Relaxed structures: Pt2Ge

In Pt2Ge, a fraction x of the Ge atoms was replaced by Si. Every composition used one cell of 9 atoms with 3 of these sites, and the atoms and the lattice relaxed.

Pt6SiGe2 (P-6), unstable to distortion according to a learned potential, relaxed in PBE (VASP):
{"group": "P-6", "cell": {"a": 6.721, "c": 3.579}, "sites": [["Ge", "1b", 0, 0, 0.5], ["Ge", "1c", "1/3", "2/3", 0], ["Pt", "3j", 0.286, 0.0031, 0], ["Pt", "3k", 0.3929, 0.3745, 0.5], ["Si", "1e", "2/3", "1/3", 0]]}

Pt6Si2Ge (P-6), unstable to distortion according to a learned potential, relaxed in PBE (VASP):
{"group": "P-6", "cell": {"a": 6.602, "c": 3.614}, "sites": [["Ge", "1a", 0, 0, 0], ["Pt", "3j", 0.3975, 0.0635, 0], ["Pt", "3k", 0.0607, 0.7076, 0.5], ["Si", "1c", "1/3", "2/3", 0], ["Si", "1f", "2/3", "1/3", 0.5]]}

Pt2Si (P-62m), relaxed in PBE (VASP):
{"group": "P-62m", "cell": {"a": 6.53, "c": 3.623}, "sites": [["Pt", "3f", 0, 0.2768, 0], ["Pt", "3g", 0, 0.6185, 0.5], ["Si", "1b", 0, 0, 0.5], ["Si", "2c", "1/3", "2/3", 0]]}
